Relaxed structures: SrCaF4

Films of SrCaF4 with (101) faces were cut to different thicknesses. Each has the bulk's composition, and bare surfaces. Indices refer to the conventional cell of the ordered crystal (P4/mmm). On the cubic axes of the simpler crystal in which Ca and Sr aren't told apart, (101) is of the type {111}. The in-plane lattice was held at the bulk's, and all atoms relaxed.

The (101) surface of SrCaF4 (P4/mmm), 6.5 Å film, relaxed in PBEsol (GPAW):
12
Lattice="6.8722 0 0 0 3.95 0 0 0 17.9295" pbc="T T F"
F 6.771 0 6.536
F 3.568 1.975 6.588
Sr 1.166 1.975 7.29
Ca 4.611 0 7.43
F 2.367 0 8.173
F 5.716 1.975 8.208
F 1.217 1.975 9.721
F 4.566 0 9.757
Ca 2.323 0 10.499
Sr 5.768 1.975 10.64
F 3.366 1.975 11.341
F 0.162 0 11.394

The (101) surface of SrCaF4 (P4/mmm), 9.7 Å film, relaxed in PBEsol (GPAW):
18
Lattice="6.8722 0 0 0 3.95 0 0 0 21.1633" pbc="T T F"
F 6.783 0 6.535
F 3.556 1.975 6.551
Sr 1.177 1.975 7.297
Ca 4.599 0 7.397
F 2.365 0 8.177
F 5.712 1.975 8.15
F 4.546 0 9.745
F 1.248 1.975 9.775
Ca 2.332 0 10.582
Sr 5.768 1.975 10.582
F 0.117 0 11.418
F 3.415 1.975 11.389
F 2.298 0 12.986
F 5.823 1.975 13.013
Ca 0.064 0 13.766
Sr 3.486 1.975 13.866
F 4.753 0 14.628
F 1.108 1.975 14.612

The (101) surface of SrCaF4 (P4/mmm), 12.9 Å film, relaxed in PBEsol (GPAW):
24
Lattice="6.8722 0 0 0 3.95 0 0 0 24.3971" pbc="T T F"
F 6.781 0 6.556
F 3.556 1.975 6.58
Sr 1.175 1.975 7.304
Ca 4.601 0 7.419
F 2.362 0 8.19
F 5.716 1.975 8.168
F 4.551 0 9.751
F 1.241 1.975 9.768
Ca 2.321 0 10.566
Sr 5.777 1.975 10.592
F 3.416 1.975 11.345
F 0.112 0 11.421
F 2.281 0 12.976
F 5.849 1.975 13.052
Ca 0.071 0 13.831
Sr 3.488 1.975 13.805
F 4.714 0 14.646
F 1.152 1.975 14.629
F 0.031 0 16.207
F 3.55 1.975 16.229
Ca 4.664 0 16.978
Sr 1.218 1.975 17.093
F 2.484 0 17.841
F 5.709 1.975 17.817
